Relaxed structures: CaF2

Biaxial strain was applied to CaF2 in the (001) plane. Positive strain is tensile. The atoms and the rest of the lattice relaxed, so that the only stress is the imposed one.

CaF2 (Fm-3m), -1% biaxial strain in the (001) plane, relaxed in PBE (VASP):
{"group": "I4/mmm", "cell": {"a": 3.861, "c": 5.546}, "sites": [["Ca", "2a", 0, 0, 0], ["F", "4d", 0, 0.5, 0.25]]}

CaF2 (Fm-3m), +1% biaxial strain in the (001) plane, relaxed in PBE (VASP):
{"group": "I4/mmm", "cell": {"a": 3.939, "c": 5.487}, "sites": [["Ca", "2a", 0, 0, 0], ["F", "4d", 0, 0.5, 0.25]]}

CaF2 (Fm-3m), +2% biaxial strain in the (001) plane, relaxed in PBE (VASP):
{"group": "I4/mmm", "cell": {"a": 3.978, "c": 5.461}, "sites": [["Ca", "2a", 0, 0, 0], ["F", "4d", 0, 0.5, 0.25]]}

CaF2 (Fm-3m), +2% biaxial strain in the (001) plane, other dimensions held, relaxed in PBE (VASP):
{"group": "I4/mmm", "cell": {"a": 3.978, "c": 5.516}, "sites": [["Ca", "2a", 0, 0, 0], ["F", "4d", 0, 0.5, 0.25]]}
